KCuCl2 (P4/mmm)

KCuCl2 was built from AgCuCl2 (P4/mmm; itself made from AgCl by substitution) by replacing Ag by K.

We optimised the atoms and lattice with plane-wave PBE in GPAW, keeping the symmetry. We then ran PBEsol (VASP) on the result. For comparison we relaxed it with the machine-learned potential SevenNet-l3i5.

Computing times, on virtual CPUs of a shared server
Method | k-points | One run
PBE (GPAW) | 9×9×7 | 61 s on 2 CPUs
PBEsol (VASP) | 9×9×7 | not given
SevenNet-l3i5 | n/a | under 1 s on 1 CPU
One run is the wall time to compute the 4-atom cell from scratch, at fixed geometry with those k-points, plus any analysis of its bands, orbitals and charges, which differs between methods.

A machine-learned potential finds that this structure, once disturbed, distorts and gains at least 309 meV per atom.

Property | Method and value
Band gap (eV) | PBE gives 0.18, PBEsol gives 0.09
Formation energy (eV/atom) | PBE gives −0.922, SevenNet-l3i5 gives −0.913
Volume per atom (Å³) | PBE gives 24.49, SevenNet-l3i5 gives 24.16
Bulk modulus (GPa) | SevenNet-l3i5 gives 27
Highest TO phonon at Γ (cm⁻¹) | PBE gives 265, SevenNet-l3i5 gives 262

Local-orbital AM05 in the program SIESTA disagrees on the band gap, giving 0.44 eV.

At 0 K, PBE finds it unstable, with imaginary vibration at the zone centre (down to 144i cm⁻¹).

The crystal is tetragonal, P4/mmm (No. 123), with a = 4.121 Å, c = 5.768 Å. Its sites are Cl 1b (0, 0, 1/2), 1c (1/2, 1/2, 0); Cu 1d (1/2, 1/2, 1/2); K 1a (0, 0, 0). K has 6 Cl at 2.88 to 2.91 Å; Cu has 6 Cl at 2.88 to 2.91 Å.